Relaxed structures: Ba2Cu2Cd2S5

A uniaxial stress strained Ba2Cu2Cd2S5 along [001]. Positive strain is tensile. The atoms and the rest of the lattice relaxed, so that the only stress is the imposed one.

Ba2Cu2Cd2S5 (C2/m), -2% uniaxial strain along [001], relaxed in r2SCAN:
{"group": "C2/m", "cell": {"a": 14.715, "b": 4.114, "c": 9.021, "beta": 112.75}, "sites": [["Ba", "4i", 0.1694, 0.5, 0.1932], ["Cd", "4i", 0.0508, 0, 0.7536], ["Cu", "4i", 0.1237, 0.5, 0.5474], ["S", "2a", 0, 0, 0], ["S", "4i", 0.1282, 0, 0.4416], ["S", "4i", 0.1638, 0.5, 0.8188]]}

Ba2Cu2Cd2S5 (C2/m), -2% uniaxial strain along [001], relaxed in PBEsol:
{"group": "C2/m", "cell": {"a": 14.456, "b": 4.063, "c": 8.88, "beta": 112.94}, "sites": [["Ba", "4i", 0.1686, 0.5, 0.1949], ["Cd", "4i", 0.052, 0, 0.7525], ["Cu", "4i", 0.1228, 0.5, 0.5502], ["S", "2a", 0, 0, 0], ["S", "4i", 0.1299, 0, 0.4432], ["S", "4i", 0.1669, 0.5, 0.8245]]}

Ba2Cu2Cd2S5 (C2/m), -2% uniaxial strain along [001], relaxed in r2SCAN+rVV10:
{"group": "C2/m", "cell": {"a": 14.572, "b": 4.103, "c": 8.935, "beta": 112.75}, "sites": [["Ba", "4i", 0.1692, 0.5, 0.1947], ["Cd", "4i", 0.0519, 0, 0.753], ["Cu", "4i", 0.1209, 0.5, 0.5485], ["S", "2a", 0, 0, 0], ["S", "4i", 0.1286, 0, 0.444], ["S", "4i", 0.1657, 0.5, 0.8232]]}

Ba2Cu2Cd2S5 (C2/m), -1% uniaxial strain along [001], relaxed in r2SCAN:
{"group": "C2/m", "cell": {"a": 14.718, "b": 4.108, "c": 9.113, "beta": 113.18}, "sites": [["Ba", "4i", 0.1699, 0.5, 0.1945], ["Cd", "4i", 0.0504, 0, 0.7553], ["Cu", "4i", 0.1241, 0.5, 0.5471], ["S", "2a", 0, 0, 0], ["S", "4i", 0.1285, 0, 0.4413], ["S", "4i", 0.1633, 0.5, 0.8168]]}

Ba2Cu2Cd2S5 (C2/m), -1% uniaxial strain along [001], relaxed in PBEsol:
{"group": "C2/m", "cell": {"a": 14.463, "b": 4.058, "c": 8.971, "beta": 113.37}, "sites": [["Ba", "4i", 0.1691, 0.5, 0.1958], ["Cd", "4i", 0.0514, 0, 0.754], ["Cu", "4i", 0.1238, 0.5, 0.5499], ["S", "2a", 0, 0, 0], ["S", "4i", 0.1304, 0, 0.4429], ["S", "4i", 0.1662, 0.5, 0.8222]]}

Ba2Cu2Cd2S5 (C2/m), -1% uniaxial strain along [001], relaxed in r2SCAN+rVV10:
{"group": "C2/m", "cell": {"a": 14.576, "b": 4.096, "c": 9.026, "beta": 113.17}, "sites": [["Ba", "4i", 0.1696, 0.5, 0.1957], ["Cd", "4i", 0.0514, 0, 0.7546], ["Cu", "4i", 0.1215, 0.5, 0.5485], ["S", "2a", 0, 0, 0], ["S", "4i", 0.1289, 0, 0.4438], ["S", "4i", 0.1652, 0.5, 0.8214]]}

Ba2Cu2Cd2S5 (C2/m), +1% uniaxial strain along [001], relaxed in r2SCAN:
{"group": "C2/m", "cell": {"a": 14.717, "b": 4.097, "c": 9.298, "beta": 114.01}, "sites": [["Ba", "4i", 0.1707, 0.5, 0.1986], ["Cd", "4i", 0.0504, 0, 0.7596], ["Cu", "4i", 0.1239, 0.5, 0.5461], ["S", "2a", 0, 0, 0], ["S", "4i", 0.1284, 0, 0.4405], ["S", "4i", 0.1629, 0.5, 0.8124]]}

Ba2Cu2Cd2S5 (C2/m), +1% uniaxial strain along [001], relaxed in PBEsol:
{"group": "C2/m", "cell": {"a": 14.463, "b": 4.048, "c": 9.153, "beta": 114.11}, "sites": [["Ba", "4i", 0.1698, 0.5, 0.1989], ["Cd", "4i", 0.0509, 0, 0.7579], ["Cu", "4i", 0.1248, 0.5, 0.5485], ["S", "2a", 0, 0, 0], ["S", "4i", 0.1306, 0, 0.4418], ["S", "4i", 0.1654, 0.5, 0.8168]]}

Ba2Cu2Cd2S5 (C2/m), +1% uniaxial strain along [001], relaxed in r2SCAN+rVV10:
{"group": "C2/m", "cell": {"a": 14.578, "b": 4.084, "c": 9.209, "beta": 113.98}, "sites": [["Ba", "4i", 0.1703, 0.5, 0.199], ["Cd", "4i", 0.0512, 0, 0.7586], ["Cu", "4i", 0.1216, 0.5, 0.5479], ["S", "2a", 0, 0, 0], ["S", "4i", 0.1288, 0, 0.4431], ["S", "4i", 0.1648, 0.5, 0.8176]]}

Ba2Cu2Cd2S5 (C2/m), +2% uniaxial strain along [001], relaxed in r2SCAN:
{"group": "C2/m", "cell": {"a": 14.711, "b": 4.092, "c": 9.39, "beta": 114.41}, "sites": [["Ba", "4i", 0.171, 0.5, 0.2015], ["Cd", "4i", 0.0508, 0, 0.7622], ["Cu", "4i", 0.1234, 0.5, 0.5453], ["S", "2a", 0, 0, 0], ["S", "4i", 0.128, 0, 0.44], ["S", "4i", 0.1629, 0.5, 0.8099]]}

Ba2Cu2Cd2S5 (C2/m), +2% uniaxial strain along [001], relaxed in PBEsol:
{"group": "C2/m", "cell": {"a": 14.458, "b": 4.044, "c": 9.243, "beta": 114.49}, "sites": [["Ba", "4i", 0.1701, 0.5, 0.2014], ["Cd", "4i", 0.0512, 0, 0.7605], ["Cu", "4i", 0.1247, 0.5, 0.5476], ["S", "2a", 0, 0, 0], ["S", "4i", 0.1303, 0, 0.4411], ["S", "4i", 0.1652, 0.5, 0.814]]}

Ba2Cu2Cd2S5 (C2/m), +2% uniaxial strain along [001], relaxed in r2SCAN+rVV10:
{"group": "C2/m", "cell": {"a": 14.575, "b": 4.079, "c": 9.3, "beta": 114.38}, "sites": [["Ba", "4i", 0.1707, 0.5, 0.2014], ["Cd", "4i", 0.0515, 0, 0.7611], ["Cu", "4i", 0.1213, 0.5, 0.5474], ["S", "2a", 0, 0, 0], ["S", "4i", 0.1284, 0, 0.4427], ["S", "4i", 0.1648, 0.5, 0.8155]]}

Ba2Cu2Cd2S5 (C2/m), +2% uniaxial strain along [001], other dimensions held, relaxed in r2SCAN:
{"group": "C2/m", "cell": {"a": 14.767, "b": 4.102, "c": 9.39, "beta": 114.02}, "sites": [["Ba", "4i", 0.1708, 0.5, 0.1998], ["Cd", "4i", 0.0503, 0, 0.7609], ["Cu", "4i", 0.1246, 0.5, 0.5448], ["S", "2a", 0, 0, 0], ["S", "4i", 0.1278, 0, 0.4389], ["S", "4i", 0.1621, 0.5, 0.8084]]}

Ba2Cu2Cd2S5 (C2/m), +2% uniaxial strain along [001], other dimensions held, relaxed in PBEsol:
{"group": "C2/m", "cell": {"a": 14.512, "b": 4.052, "c": 9.243, "beta": 114.14}, "sites": [["Ba", "4i", 0.17, 0.5, 0.1998], ["Cd", "4i", 0.0505, 0, 0.7593], ["Cu", "4i", 0.1263, 0.5, 0.5469], ["S", "2a", 0, 0, 0], ["S", "4i", 0.1304, 0, 0.4399], ["S", "4i", 0.1641, 0.5, 0.812]]}

Ba2Cu2Cd2S5 (C2/m), +2% uniaxial strain along [001], other dimensions held, relaxed in r2SCAN+rVV10:
{"group": "C2/m", "cell": {"a": 14.626, "b": 4.09, "c": 9.3, "beta": 114.01}, "sites": [["Ba", "4i", 0.1705, 0.5, 0.1998], ["Cd", "4i", 0.0509, 0, 0.7598], ["Cu", "4i", 0.1226, 0.5, 0.5468], ["S", "2a", 0, 0, 0], ["S", "4i", 0.1284, 0, 0.4417], ["S", "4i", 0.1639, 0.5, 0.814]]}
